Computed properties of Cu2CoGeO4 (I-42m)

Cu2CoGeO4 was modelled from Cu2CoGeS4 (I-42m) by replacing S by O.

How was it computed?
r2SCAN: meta-GGA DFT (our DFT code), gave the structure
PBEsol: plane-wave DFT (our DFT code), relaxed for itself
PBEsol+SOC: plane-wave DFT (VASP), at the r2SCAN geometry
HSE06: hybrid DFT (our DFT code), relaxed for itself

Computing times, on virtual CPUs of a shared AMD EPYC server
Method | k-points | One run
r2SCAN (our DFT code) | 7×7×4 | 3.5 min on 1 CPU
PBEsol (our DFT code) | 7×7×4 | 2 min on 1 CPU
PBEsol+SOC (VASP) | 7×7×4 | not given
r2SCAN+rVV10 (our DFT code) | 7×7×4 | 94 s on 2 CPUs
OFR2 (VASP) | 7×7×4 | not given
HSE06 (our DFT code) | 7×7×4 | 94 s on 16 CPUs
PBEsol+DMFT (w2dynamics) | 8×8×8 | not given
One run is the wall time to compute the 16-atom cell from scratch, at fixed geometry with those k-points, plus any analysis of its bands, orbitals and charges, which differs between methods. DMFT's k-points and times are for primitive cells, which can have fewer atoms, and one run covers its bands and all the iterations of its loop.

A machine-learned potential finds that this structure, once disturbed, distorts and gains at least 8 meV per atom. r2SCAN often misses the gap of magnetic compounds like this one. The density of states is a broadened average over interpolated bands, and can be 20% or more from the value at the Fermi level itself. Bulk Cu2CoGeO4 was computed with one antiparallel order, which can lower its symmetry. At its relaxed geometry under PBEsol, the parallel order ends within 15 meV per magnetic atom, so the true order is left open.

What does the calculation predict?
Formation energy (eV/atom): r2SCAN gives −1.018, PBEsol gives −0.810, HSE06 gives −1.126
Volume per atom (Å³): r2SCAN gives 11.71, PBEsol gives 11.50, HSE06 gives 11.96
Density of states within 0.4 eV of E_F (states/eV per atom): r2SCAN gives 0.60, PBEsol gives 0.43, PBEsol+SOC gives 0.48

It has no band gap in r2SCAN. Dynamical mean-field theory (PBEsol+DMFT in w2dynamics; U = 8.1 eV and J = 0.88 eV on Co d; a static U of 8 eV on O p) describes the paramagnet at 600 K. Such results depend on U and J, and some true Mott insulators stay metals. The paramagnet is a metal whose carriers scatter off the localised d electrons of Co, so no mass enhancement is given. It has unscreened d moments of up to 2.9 μB.

What is known of its stability?
At 0 K, r2SCAN finds it unstable, with imaginary vibration at the zone centre (down to 67i cm⁻¹).

Where are the atoms?
data_Cu2CoGeO4
_symmetry_space_group_name_H-M 'I-42m'
_symmetry_Int_Tables_number 121
_cell_length_a 4.476
_cell_length_b 4.476
_cell_length_c 9.354
_cell_angle_alpha 90
_cell_angle_beta 90
_cell_angle_gamma 90
loop_
_atom_site_label
_atom_site_fract_x
_atom_site_fract_y
_atom_site_fract_z
O1 0.27 0.27 0.1081
Co1 0 0 0
Cu1 0 0.5 0.25
Ge1 0 0 0.5